Relaxed structures: ScGa2AlO6

In ScGa2AlO6, a fraction x of the Ga atoms was replaced by In. Every composition used one cell of 10 atoms with 2 of these sites, and the atoms and the lattice relaxed.

ScInGaAlO6 (Cm), relaxed in LDA:
{"group": "Cm", "cell": {"a": 11.697, "b": 3.109, "c": 5.873, "beta": 96.45}, "sites": [["Al", "2a", 0.3482, 0, 0.6535], ["Ga", "2a", 0.3881, 0.5, 0.1705], ["In", "2a", 0.0727, 0, 0.8644], ["O", "2a", 0.0076, 0.5, 0.6532], ["O", "2a", 0.1749, 0, 0.1647], ["O", "2a", 0.1918, 0, 0.62], ["O", "2a", 0.3309, 0.5, 0.4422], ["O", "2a", 0.362, 0.5, 0.8583], ["O", "2a", 0.4816, 0, 0.1833], ["Sc", "2a", 0.1423, 0.5, 0.3899]]}

ScIn2AlO6 (Cm), unstable to distortion according to a learned potential, relaxed in LDA:
{"group": "Cm", "cell": {"a": 11.477, "b": 3.108, "c": 6.609, "beta": 104.61}, "sites": [["Al", "2a", 0.1556, 0.5, 0.3423], ["In", "2a", 0.1333, 0, 0.8331], ["In", "2a", 0.3769, 0.5, 0.1768], ["O", "2a", 0.0155, 0.5, 0.7834], ["O", "2a", 0.154, 0, 0.5146], ["O", "2a", 0.203, 0, 0.1593], ["O", "2a", 0.2919, 0.5, 0.8527], ["O", "2a", 0.3285, 0.5, 0.4602], ["O", "2a", 0.4966, 0, 0.215], ["Sc", "2a", 0.3448, 0, 0.6625]]}
